Crystal record: Hf2WGa2 (P4/mbm)

The starting structure is a calculated one from the Alexandria database (agm002977905).

Method
Structure relaxed by r2SCAN in the program VASP. Relaxed separately: PBEsol (GPAW) and the machine-learned potential SevenNet-l3i5.

Computing times, on virtual CPUs of a shared Intel Xeon server
Method | k-points | One run
r2SCAN (VASP) | 5×5×9 | not given
r2SCAN (GPAW) | 5×5×9 | 2 min on 8 CPUs
PBEsol (GPAW) | 5×5×9 | 98 s on 2 CPUs
v2-sregTM (VASP) | 5×5×9 | not given
r2SCAN+rVV10 (VASP) | 5×5×9 | not given
SevenNet-l3i5 | n/a | under 1 s on 1 CPU
One run is the wall time to compute the 10-atom cell from scratch, at fixed geometry with those k-points, plus any analysis of its bands, orbitals and charges, which differs between methods.

The density of states is a broadened average over interpolated bands, and can be 20% or more from the value at the Fermi level itself.

Structure
The crystal is tetragonal (P4/mbm). Its primitive cell in extended XYZ format, in Å:
10
Lattice="6.8927 0 0 0 6.8927 0 0 0 3.6579" pbc="T T T"
Ga 2.576 6.023 1.829
Ga 4.316 0.87 1.829
Ga 0.87 2.576 1.829
Ga 6.023 4.316 1.829
Hf 1.231 4.677 0
Hf 5.662 2.215 0
Hf 2.215 1.231 0
Hf 4.677 5.662 0
W 0 0 1.829
W 3.446 3.446 1.829

Stability
At 0 K, SevenNet-l3i5 finds a vibration that is very soft or unstable.

Properties
Property | Method and value
Formation energy (eV/atom) | r2SCAN gives −0.410, PBEsol gives −0.354, SevenNet-l3i5 gives −0.324
Volume per atom (Å³) | r2SCAN gives 17.38, PBEsol gives 17.30, SevenNet-l3i5 gives 17.93
Bulk modulus (GPa) | SevenNet-l3i5 gives 164
Density of states at E_F (states/eV per atom) | r2SCAN gives 0.47, PBEsol gives 0.51

It has no band gap in r2SCAN, and the states at the Fermi level are mainly W d and Hf d.